Orthorhombic NbZrMo2Si8 from first principles

This crystal was modelled from HfZrTi2Si8 (Amm2; itself made from TiSi2 by substitution) by replacing Hf by Nb, then replacing Ti by Mo.

The geometry is from r2SCAN (500 eV cutoff) under symmetry constraints. Values from PBEsol and the machine-learned potential MACE-MPA-0 follow a separate relaxation.

Computing times, on virtual CPUs of a shared Intel Xeon (Granite Rapids) server
Method | k-points | One run
r2SCAN | 9×5×9 | 3 min on 2 CPUs
PBEsol | 9×5×9 | 2.3 min on 1 CPU
r2SCAN+SOC | 9×5×9 | 10 min on 2 CPUs
MACE-MPA-0 | n/a | under 1 s on 1 CPU
One run is the wall time to compute the 12-atom cell from scratch, at fixed geometry with those k-points, plus any analysis of its bands, orbitals and charges, which differs between methods.

A machine-learned potential finds that this structure, once disturbed, distorts and gains at least 6 meV per atom. The density of states is a broadened average over interpolated bands, and can be 20% or more from the value at the Fermi level itself.

data_NbZrMo2Si8
_symmetry_space_group_name_H-M 'Amm2'
_symmetry_Int_Tables_number 38
_cell_length_a 7.703
_cell_length_b 3.452
_cell_length_c 13.432
_cell_angle_alpha 90
_cell_angle_beta 90
_cell_angle_gamma 90
loop_
_atom_site_label
_atom_site_fract_x
_atom_site_fract_y
_atom_site_fract_z
Si1 0.2487 0 0.453
Si2 0.5 0 0.5592
Si3 0.255 0 0.7477
Si4 0.5 0 0.2508
Si5 0 0 0.5745
Si6 0 0 0.2182
Mo1 0.2854 0 0.1036
Zr1 0 0 0.8905
Nb1 0.5 0 0.8982

Property | Method and value
Formation energy (eV/atom) | r2SCAN gives −0.287, PBEsol gives −0.415, MACE-MPA-0 gives −0.354
Volume per atom (Å³) | r2SCAN gives 14.88, PBEsol gives 14.64, MACE-MPA-0 gives 14.95
Bulk modulus (GPa) | MACE-MPA-0 gives 172
Density of states within 0.4 eV of E_F (states/eV per atom) | r2SCAN gives 0.38, PBEsol gives 0.41

It has no band gap in r2SCAN, and the states at the Fermi level are mainly Mo d and Si p.

At 0 K, MACE-MPA-0 finds it unstable, with imaginary vibration in a supercell of 24 atoms (down to 59i cm⁻¹).